Relaxed structures: Sc3CoZn2

One point defect at a time was put into Sc3CoZn2: Sc vacancy (next to 4 Co, 6 Sc and 4 Zn); Sc-on-Co antisite. The perfect cell has 24 atoms. Its lattice was held, and the atoms relaxed.

Sc3CoZn2 (P4/mmm), spin-polarized, relaxed in r2SCAN:
{"group": "P4/mmm", "cell": {"a": 3.244, "c": 10.009}, "sites": [["Co", "1d", 0.5, 0.5, 0.5], ["Sc", "1a", 0, 0, 0], ["Sc", "2g", 0, 0, 0.3487], ["Zn", "2h", 0.5, 0.5, 0.1746]]}

Sc3CoZn2 (P4/mmm), spin-polarized, relaxed in PBEsol:
{"group": "P4/mmm", "cell": {"a": 3.184, "c": 9.978}, "sites": [["Co", "1d", 0.5, 0.5, 0.5], ["Sc", "1a", 0, 0, 0], ["Sc", "2g", 0, 0, 0.3508], ["Zn", "2h", 0.5, 0.5, 0.1736]]}

A neutral Sc vacancy (next to 4 Co, 6 Sc and 4 Zn) in Sc3CoZn2 (P4/mmm), 24-atom cell, spin-polarized, relaxed in r2SCAN:
{"group": "I4mm", "cell": {"a": 6.488, "c": 20.019}, "sites": [["Co", "8c", 0.2321, 0.2321, 0.7505], ["Sc", "2a", 0, 0, 0.2951], ["Sc", "2a", 0, 0, 0.5089], ["Sc", "2a", 0, 0, 0.6702], ["Sc", "2a", 0, 0, 0.8283], ["Sc", "2a", 0, 0, 0.99], ["Sc", "4b", 0, 0.5, 0.0033], ["Sc", "4b", 0, 0.5, 0.1764], ["Sc", "4b", 0, 0.5, 0.3271], ["Zn", "8c", 0.2103, 0.2103, 0.0942], ["Zn", "8c", 0.2169, 0.2169, 0.41]]}

A neutral Sc vacancy (next to 4 Co, 6 Sc and 4 Zn) in Sc3CoZn2 (P4/mmm), 24-atom cell, spin-polarized, relaxed in PBEsol:
{"group": "I4mm", "cell": {"a": 6.367, "c": 19.957}, "sites": [["Co", "8c", 0.2241, 0.2241, 0.7524], ["Sc", "2a", 0, 0, 0.2706], ["Sc", "2a", 0, 0, 0.5133], ["Sc", "2a", 0, 0, 0.6724], ["Sc", "2a", 0, 0, 0.8313], ["Sc", "2a", 0, 0, 0.99], ["Sc", "4b", 0, 0.5, 0.003], ["Sc", "4b", 0, 0.5, 0.1794], ["Sc", "4b", 0, 0.5, 0.3266], ["Zn", "8c", 0.2111, 0.2111, 0.0952], ["Zn", "8c", 0.2119, 0.2119, 0.4097]]}

A neutral Sc-on-Co antisite in Sc3CoZn2 (P4/mmm), 24-atom cell, spin-polarized, relaxed in r2SCAN:
{"group": "I4/mmm", "cell": {"a": 6.488, "c": 20.019}, "sites": [["Co", "2a", 0, 0, 0], ["Co", "4c", 0, 0.5, 0], ["Sc", "2b", 0, 0, 0.5], ["Sc", "8f", 0.25, 0.25, 0.25], ["Sc", "16m", 0.2367, 0.2367, 0.0797], ["Zn", "4e", 0, 0, 0.17], ["Zn", "4e", 0, 0, 0.3408], ["Zn", "8g", 0, 0.5, 0.1649]]}

A neutral Sc-on-Co antisite in Sc3CoZn2 (P4/mmm), 24-atom cell, spin-polarized, relaxed in PBEsol:
{"group": "I4/mmm", "cell": {"a": 6.367, "c": 19.957}, "sites": [["Co", "2a", 0, 0, 0], ["Co", "4c", 0, 0.5, 0], ["Sc", "2b", 0, 0, 0.5], ["Sc", "8f", 0.25, 0.25, 0.25], ["Sc", "16m", 0.2365, 0.2365, 0.078], ["Zn", "4e", 0, 0, 0.17], ["Zn", "4e", 0, 0, 0.3412], ["Zn", "8g", 0, 0.5, 0.165]]}
